Relaxed structures: In5AlAs6

In In5AlAs6, every As atom was replaced by N, P or Sb. Each began in the structure of In5AlAs6, and the atoms and the lattice relaxed within its symmetry.

In5AlAs6 (Pmm2), relaxed in PBEsol:
{"group": "Pmm2", "cell": {"a": 4.253, "b": 12.789, "c": 6.004}, "sites": [["Al", "1b", 0, 0.5, 0.2472], ["As", "1a", 0, 0, 0.0067], ["As", "1d", 0.5, 0.5, 0.4688], ["As", "2g", 0, 0.3435, 0.0075], ["As", "2h", 0.5, 0.1696, 0.5062], ["In", "1c", 0.5, 0, 0.7515], ["In", "2g", 0, 0.1713, 0.2505], ["In", "2h", 0.5, 0.3406, 0.7487]]}

In5AlN6 (Pmm2), relaxed in r2SCAN:
{"group": "Pmm2", "cell": {"a": 3.446, "b": 10.432, "c": 4.881}, "sites": [["Al", "1b", 0, 0.5, 0.2429], ["In", "1c", 0.5, 0, 0.751], ["In", "2g", 0, 0.1744, 0.2493], ["In", "2h", 0.5, 0.3446, 0.7482], ["N", "1a", 0, 0, 0.0119], ["N", "1d", 0.5, 0.5, 0.4456], ["N", "2g", 0, 0.3521, 0.0162], ["N", "2h", 0.5, 0.1716, 0.5106]]}

In5AlN6 (Pmm2), relaxed in PBEsol:
{"group": "Pmm2", "cell": {"a": 3.44, "b": 10.409, "c": 4.873}, "sites": [["Al", "1b", 0, 0.5, 0.244], ["In", "1c", 0.5, 0, 0.7508], ["In", "2g", 0, 0.1743, 0.2491], ["In", "2h", 0.5, 0.3445, 0.7484], ["N", "1a", 0, 0, 0.0116], ["N", "1d", 0.5, 0.5, 0.4463], ["N", "2g", 0, 0.3517, 0.0158], ["N", "2h", 0.5, 0.1715, 0.5103]]}

In5AlP6 (Pmm2), relaxed in PBEsol:
{"group": "Pmm2", "cell": {"a": 4.108, "b": 12.334, "c": 5.796}, "sites": [["Al", "1b", 0, 0.5, 0.2471], ["In", "1c", 0.5, 0, 0.7519], ["In", "2g", 0, 0.1713, 0.2508], ["In", "2h", 0.5, 0.3407, 0.7489], ["P", "1a", 0, 0, 0.0065], ["P", "1d", 0.5, 0.5, 0.4676], ["P", "2g", 0, 0.344, 0.0078], ["P", "2h", 0.5, 0.1697, 0.506]]}

In5AlP6 (Pmm2), held on the lattice of In5AlAs6, relaxed in r2SCAN:
{"group": "Pmm2", "cell": {"a": 4.267, "b": 12.817, "c": 6.022}, "sites": [["Al", "1b", 0, 0.5, 0.2437], ["In", "1c", 0.5, 0, 0.7529], ["In", "2g", 0, 0.1712, 0.2523], ["In", "2h", 0.5, 0.3406, 0.7484], ["P", "1a", 0, 0, 0.006], ["P", "1d", 0.5, 0.5, 0.468], ["P", "2g", 0, 0.3441, 0.0079], ["P", "2h", 0.5, 0.1695, 0.5061]]}

In5AlP6 (Pmm2), held on the lattice of In5AlAs6, relaxed in PBEsol:
{"group": "Pmm2", "cell": {"a": 4.253, "b": 12.789, "c": 6.004}, "sites": [["Al", "1b", 0, 0.5, 0.2442], ["In", "1c", 0.5, 0, 0.7527], ["In", "2g", 0, 0.1711, 0.2521], ["In", "2h", 0.5, 0.3404, 0.7484], ["P", "1a", 0, 0, 0.006], ["P", "1d", 0.5, 0.5, 0.4689], ["P", "2g", 0, 0.3437, 0.0076], ["P", "2h", 0.5, 0.1694, 0.5059]]}
